Relaxed structures: CoFe

In CoFe, one Fe atom in 18 was replaced by Ti or Ru. All runs used one cell of 36 atoms, in which the atoms and the lattice relaxed.

Ti substituting for Fe in CoFe (P-6m2), 1 in 18, spin-polarized, relaxed in r2SCAN (doubtful):
{"group": "P-6m2", "cell": {"a": 7.443, "c": 8.626}, "sites": [["Co", "6n", 0.2208, 0.4415, 0.2488], ["Co", "6n", 0.2257, 0.1129, 0.255], ["Co", "6n", 0.5559, 0.1118, 0.2501], ["Fe", "1b", 0, 0, 0.5], ["Fe", "1c", "1/3", "2/3", 0], ["Fe", "1d", "1/3", "2/3", 0.5], ["Fe", "1e", "2/3", "1/3", 0], ["Fe", "1f", "2/3", "1/3", 0.5], ["Fe", "6l", 0.3387, 0.0008, 0], ["Fe", "6m", 0.0014, 0.3349, 0.5], ["Ti", "1a", 0, 0, 0]]}

Ti substituting for Fe in CoFe (P-6m2), 1 in 18, spin-polarized, relaxed in PBEsol (doubtful):
{"group": "P-6m2", "cell": {"a": 7.369, "c": 7.832}, "sites": [["Co", "6n", 0.2209, 0.4419, 0.2489], ["Co", "6n", 0.2267, 0.1134, 0.2565], ["Co", "6n", 0.5552, 0.1104, 0.2518], ["Fe", "1b", 0, 0, 0.5], ["Fe", "1c", "1/3", "2/3", 0], ["Fe", "1d", "1/3", "2/3", 0.5], ["Fe", "1e", "2/3", "1/3", 0], ["Fe", "1f", "2/3", "1/3", 0.5], ["Fe", "6l", 0.0003, 0.3387, 0], ["Fe", "6m", 0.0025, 0.3353, 0.5], ["Ti", "1a", 0, 0, 0]]}

Ti substituting for Fe in CoFe (P-6m2), 1 in 18, spin-polarized, relaxed in r2SCAN+rVV10 (doubtful):
{"group": "P-6m2", "cell": {"a": 7.421, "c": 8.583}, "sites": [["Co", "6n", 0.221, 0.442, 0.2488], ["Co", "6n", 0.2259, 0.1129, 0.2551], ["Co", "6n", 0.5559, 0.1117, 0.2504], ["Fe", "1b", 0, 0, 0.5], ["Fe", "1c", "1/3", "2/3", 0], ["Fe", "1d", "1/3", "2/3", 0.5], ["Fe", "1e", "2/3", "1/3", 0], ["Fe", "1f", "2/3", "1/3", 0.5], ["Fe", "6l", 0.3386, 0.0008, 0], ["Fe", "6m", 0.0014, 0.335, 0.5], ["Ti", "1a", 0, 0, 0]]}

Ru substituting for Fe in CoFe (P-6m2), 1 in 18, spin-polarized, relaxed in r2SCAN:
{"group": "P-6m2", "cell": {"a": 7.443, "c": 8.604}, "sites": [["Co", "6n", 0.2216, 0.4431, 0.2504], ["Co", "6n", 0.2246, 0.1123, 0.2522], ["Co", "6n", 0.5563, 0.1126, 0.2506], ["Fe", "1b", 0, 0, 0.5], ["Fe", "1c", "1/3", "2/3", 0], ["Fe", "1d", "1/3", "2/3", 0.5], ["Fe", "1e", "2/3", "1/3", 0], ["Fe", "1f", "2/3", "1/3", 0.5], ["Fe", "6l", 0.0006, 0.3389, 0], ["Fe", "6m", 0.0012, 0.3353, 0.5], ["Ru", "1a", 0, 0, 0]]}

Ru substituting for Fe in CoFe (P-6m2), 1 in 18, spin-polarized, relaxed in r2SCAN+rVV10:
{"group": "P-6m2", "cell": {"a": 7.422, "c": 8.561}, "sites": [["Co", "6n", 0.2217, 0.4435, 0.2504], ["Co", "6n", 0.2247, 0.1124, 0.2523], ["Co", "6n", 0.5562, 0.1123, 0.2507], ["Fe", "1b", 0, 0, 0.5], ["Fe", "1c", "1/3", "2/3", 0], ["Fe", "1d", "1/3", "2/3", 0.5], ["Fe", "1e", "2/3", "1/3", 0], ["Fe", "1f", "2/3", "1/3", 0.5], ["Fe", "6l", 0.0006, 0.3388, 0], ["Fe", "6m", 0.0011, 0.3353, 0.5], ["Ru", "1a", 0, 0, 0]]}
